Orthorhombic Cu2GaAlSe4 from first principles

Cu2GaAlSe4 was derived from Cu2InAlSe4 (I-42m) by rearranging the Cu and In atoms into a pattern of space group Aem2, then replacing In by Ga.

How was it computed?
We optimised the atoms and lattice with plane-wave r2SCAN in VASP, keeping the symmetry. We then ran the hybrid HSE06 (VASP) on the result. For comparison we relaxed it with PBEsol (GPAW).

Computing times, on virtual CPUs of a shared AMD EPYC server
Method | k-points | One run
r2SCAN (VASP) | 4×4×3 | not given
r2SCAN (GPAW) | 4×4×3 | 4.5 min on 8 CPUs
PBEsol (GPAW) | 4×4×3 | 3.2 min on 4 CPUs
TASK (GPAW) | 4×4×3 | 5.4 min on 2 CPUs
r2SCANh (VASP) | 2×2×2 | not given
HSE06 (VASP) | 2×2×2 | not given
One run is the wall time to compute the 16-atom cell from scratch, at fixed geometry with those k-points, plus any analysis of its bands, orbitals and charges, which differs between methods.

What does the calculation predict?
Property | Method and value
Band gap (eV) | r2SCAN gives 0.12, HSE06 gives 0.83, PBEsol gives 0.00
Formation energy (eV/atom) | r2SCAN gives −0.629, PBEsol gives −0.495
Volume per atom (Å³) | r2SCAN gives 21.83, PBEsol gives 21.67

The r2SCAN gap is so narrow that the bands may be crossed or inverted.

What is known of its stability?
At 0 K, the machine-learned potential PET-OMAD-S finds no imaginary vibration in a supercell of 64 atoms.

Where are the atoms?
The crystal is orthorhombic (Aem2). Its primitive cell in fractional coordinates:
a, b, c = 6.83, 6.83, 7.918 Å; α, β, γ = 90°, 90°, 71.04°
Al 0.4999 0.4999 0.9886
Al 0.9999 0.9999 0.5114
Cu 0.5082 0.0082 0.75
Cu 0.0082 0.5082 0.75
Cu 0.0005 0.0005 0.995
Cu 0.5005 0.5005 0.505
Ga 0.9896 0.4896 0.25
Ga 0.4896 0.9896 0.25
Se 0.3745 0.8739 0.9941
Se 0.8745 0.3739 0.5059
Se 0.8771 0.8771 0.7496
Se 0.3762 0.3762 0.2492
Se 0.8739 0.3745 0.9941
Se 0.3739 0.8745 0.5059
Se 0.3771 0.3771 0.7504
Se 0.8762 0.8762 0.2508